Relaxed structures: YCu

Films of YCu with (110) faces were cut to different thicknesses. Each has the bulk's composition, and bare surfaces. The in-plane lattice was held at the bulk's, and all atoms relaxed.

The (110) surface of YCu (Pm-3m), 7.4 Å film, relaxed in PBE (Quantum ESPRESSO):
6
Lattice="3.4767 0 0 0 4.9168 0 0 0 17.9141" pbc="T T F"
Y 0 2.458 6.499
Cu 1.738 0 6.707
Y 0 0 8.957
Cu 1.738 2.458 8.957
Cu 1.738 0 11.207
Y 0 2.458 11.416

The (110) surface of YCu (Pm-3m), 9.8 Å film, relaxed in PBE (Quantum ESPRESSO):
8
Lattice="3.4767 0 0 0 4.9168 0 0 0 20.3711" pbc="T T F"
Y 0 2.458 6.449
Cu 1.738 0 6.765
Cu 1.738 2.458 8.739
Y 0 0 9.007
Y 0 2.458 11.364
Cu 1.738 0 11.632
Cu 1.738 2.458 13.606
Y 0 0 13.922

The (110) surface of YCu (Pm-3m), 12.3 Å film, relaxed in PBE (Quantum ESPRESSO):
10
Lattice="3.4767 0 0 0 4.9168 0 0 0 22.8281" pbc="T T F"
Y 0 2.458 6.466
Cu 1.738 0 6.737
Cu 1.738 2.458 8.826
Y 0 0 8.994
Cu 1.738 0 11.414
Y 0 2.458 11.414
Y 0 0 13.834
Cu 1.738 2.458 14.003
Cu 1.738 0 16.091
Y 0 2.458 16.362

The (110) surface of YCu (Pm-3m), 14.7 Å film, relaxed in PBE (Quantum ESPRESSO):
12
Lattice="3.4767 0 0 0 4.9168 0 0 0 25.2851" pbc="T T F"
Y 0 2.458 6.433
Cu 1.738 0 6.746
Cu 1.738 2.458 8.741
Y 0 0 8.992
Y 0 2.458 11.385
Cu 1.738 0 11.53
Cu 1.738 2.458 13.756
Y 0 0 13.9
Y 0 2.458 16.294
Cu 1.738 0 16.544
Cu 1.738 2.458 18.54
Y 0 0 18.852
